Relaxed structures: SiC

In strained SiC, one C atom in 18 was replaced by B, N or P. All runs used one cell of 36 atoms, in which the atoms and the lattice normal to the strained plane relaxed.

B substituting for C in SiC (P63mc), under -0.75% of biaxial strain in the (0001) plane, 1 in 18, relaxed in PBEsol (Quantum ESPRESSO):
{"group": "R3m", "cell": {"a": 9.157, "c": 15.289}, "sites": [["B", "3a", 0, 0, 0.401], ["C", "3a", 0, 0, 0.0689], ["C", "3a", 0, 0, 0.7359], ["C", "9b", 0.109, 0.5545, 0.2376], ["C", "9b", 0.1092, 0.5546, 0.9004], ["C", "9b", 0.111, 0.5555, 0.5693], ["C", "18c", 0.0005, 0.3346, 0.4023], ["Si", "3a", 0, 0, 0.2747], ["Si", "3a", 0, 0, 0.6111], ["Si", "3a", 0, 0, 0.9447], ["Si", "9b", 0.107, 0.5535, 0.1138], ["Si", "9b", 0.11, 0.555, 0.7772], ["Si", "9b", 0.1109, 0.2219, 0.7783], ["Si", "18c", 0.0003, 0.3325, 0.2783]]}

N substituting for C in SiC (P63mc), under -0.75% of biaxial strain in the (0001) plane, 1 in 18, relaxed in PBEsol (Quantum ESPRESSO):
{"group": "R3m", "cell": {"a": 9.157, "c": 15.133}, "sites": [["C", "3a", 0, 0, 0.0694], ["C", "3a", 0, 0, 0.7356], ["C", "9b", 0.1105, 0.221, 0.5684], ["C", "9b", 0.1108, 0.2217, 0.2372], ["C", "9b", 0.111, 0.222, 0.9025], ["C", "18c", 0.0014, 0.334, 0.0691], ["N", "3a", 0, 0, 0.4021], ["Si", "3a", 0, 0, 0.2767], ["Si", "3a", 0, 0, 0.6118], ["Si", "3a", 0, 0, 0.9446], ["Si", "9b", 0.1079, 0.5539, 0.1116], ["Si", "9b", 0.1106, 0.2212, 0.7783], ["Si", "9b", 0.1108, 0.2216, 0.1116], ["Si", "18c", 0.0007, 0.3339, 0.6111]]}

P substituting for C in SiC (P63mc), under -0.75% of biaxial strain in the (0001) plane, 1 in 18, relaxed in PBEsol (Quantum ESPRESSO):
{"group": "R3m", "cell": {"a": 9.157, "c": 15.412}, "sites": [["C", "3a", 0, 0, 0.0692], ["C", "3a", 0, 0, 0.7353], ["C", "9b", 0.1066, 0.5533, 0.8991], ["C", "9b", 0.1084, 0.5542, 0.2385], ["C", "9b", 0.1109, 0.5555, 0.5693], ["C", "18c", 0.0003, 0.3366, 0.4019], ["P", "3a", 0, 0, 0.4004], ["Si", "3a", 0, 0, 0.2601], ["Si", "3a", 0, 0, 0.612], ["Si", "3a", 0, 0, 0.9451], ["Si", "9b", 0.0817, 0.5409, 0.1184], ["Si", "9b", 0.1086, 0.5543, 0.7763], ["Si", "9b", 0.1104, 0.2209, 0.7789], ["Si", "18c", 0.0011, 0.3339, 0.9458]]}
